Relaxed structures: SrV2O6

In SrV2O6, a fraction x of the V atoms was replaced by Sb. Every composition used one cell of 9 atoms with 2 of these sites, and the atoms and the lattice relaxed.

SrV2O6 (C2/m), relaxed in PBEsol (VASP):
{"group": "C2/m", "cell": {"a": 9.263, "b": 3.635, "c": 7.348, "beta": 110.53}, "sites": [["O", "4i", 0.0184, 0, 0.676], ["O", "4i", 0.1826, 0.5, 0.1517], ["O", "4i", 0.1953, 0.5, 0.5617], ["Sr", "2a", 0, 0, 0], ["V", "4i", 0.1811, 0, 0.6249]]}

SrV2O6 (C2/m), relaxed in MS2 (VASP):
{"group": "C2/m", "cell": {"a": 9.271, "b": 3.672, "c": 7.37, "beta": 111.28}, "sites": [["O", "4i", 0.0134, 0, 0.6717], ["O", "4i", 0.1845, 0.5, 0.1546], ["O", "4i", 0.1943, 0.5, 0.5593], ["Sr", "2a", 0, 0, 0], ["V", "4i", 0.1775, 0, 0.6175]]}

SrVSbO6 (Cm), relaxed in PBEsol (VASP):
{"group": "Cm", "cell": {"a": 9.587, "b": 3.844, "c": 7.446, "beta": 114.48}, "sites": [["O", "2a", 0.0005, 0, 0.6694], ["O", "2a", 0.1878, 0.5, 0.1575], ["O", "2a", 0.1986, 0.5, 0.5479], ["O", "2a", 0.2975, 0, 0.4336], ["O", "2a", 0.3315, 0, 0.8697], ["O", "2a", 0.4837, 0.5, 0.3313], ["Sb", "2a", 0.1763, 0, 0.6081], ["Sr", "2a", 0.0007, 0, 0.9957], ["V", "2a", 0.3235, 0.5, 0.3867]]}

SrVSbO6 (Cm), relaxed in MS2 (VASP):
{"group": "Cm", "cell": {"a": 9.609, "b": 3.851, "c": 7.485, "beta": 114.6}, "sites": [["O", "2a", 0, 0, 0.6668], ["O", "2a", 0.1887, 0.5, 0.1582], ["O", "2a", 0.1985, 0.5, 0.5488], ["O", "2a", 0.2978, 0, 0.4355], ["O", "2a", 0.3293, 0, 0.8658], ["O", "2a", 0.4857, 0.5, 0.333], ["Sb", "2a", 0.1752, 0, 0.6057], ["Sr", "2a", 0.0006, 0, 0.9956], ["V", "2a", 0.3242, 0.5, 0.3905]]}

SrVSbO6 (Cm), relaxed in vdW-DF2 (SIESTA):
{"group": "Cm", "cell": {"a": 9.895, "b": 3.957, "c": 7.638, "beta": 113.39}, "sites": [["O", "2a", 0.1849, 0.5, 0.1542], ["O", "2a", 0.2007, 0.5, 0.5461], ["O", "2a", 0.2992, 0, 0.43], ["O", "2a", 0.3317, 0, 0.8819], ["O", "2a", 0.477, 0.5, 0.3222], ["O", "2a", 0.4997, 0.5, 0.6694], ["Sb", "2a", 0.1808, 0, 0.6202], ["Sr", "2a", 0.0042, 0, 0.9992], ["V", "2a", 0.3217, 0.5, 0.3768]]}

SrSb2O6 (C2/m), relaxed in r2SCAN (VASP):
{"group": "C2/m", "cell": {"a": 10.032, "b": 3.979, "c": 7.65, "beta": 117.52}, "sites": [["O", "4i", 0.0064, 0, 0.668], ["O", "4i", 0.1704, 0.5, 0.1445], ["O", "4i", 0.2007, 0.5, 0.5556], ["Sb", "4i", 0.173, 0, 0.5985], ["Sr", "2a", 0, 0, 0]]}

SrSb2O6 (C2/m), relaxed in PBEsol (VASP):
{"group": "C2/m", "cell": {"a": 10.092, "b": 3.998, "c": 7.648, "beta": 118.19}, "sites": [["O", "4i", 0.0081, 0, 0.6706], ["O", "4i", 0.1672, 0.5, 0.1405], ["O", "4i", 0.2026, 0.5, 0.5575], ["Sb", "4i", 0.1736, 0, 0.5992], ["Sr", "2a", 0, 0, 0]]}

SrSb2O6 (C2/m), relaxed in MS2 (VASP):
{"group": "C2/m", "cell": {"a": 10.057, "b": 3.989, "c": 7.672, "beta": 117.74}, "sites": [["O", "4i", 0.0069, 0, 0.6684], ["O", "4i", 0.1697, 0.5, 0.1436], ["O", "4i", 0.2013, 0.5, 0.5559], ["Sb", "4i", 0.1731, 0, 0.5981], ["Sr", "2a", 0, 0, 0]]}

SrSb2O6 (C2/m), relaxed in vdW-DF2 (SIESTA):
{"group": "C2/m", "cell": {"a": 10.581, "b": 4.177, "c": 7.809, "beta": 118.94}, "sites": [["O", "4i", 0.0095, 0, 0.6748], ["O", "4i", 0.1656, 0.5, 0.1271], ["O", "4i", 0.2081, 0.5, 0.564], ["Sb", "4i", 0.1751, 0, 0.6061], ["Sr", "2a", 0, 0, 0]]}
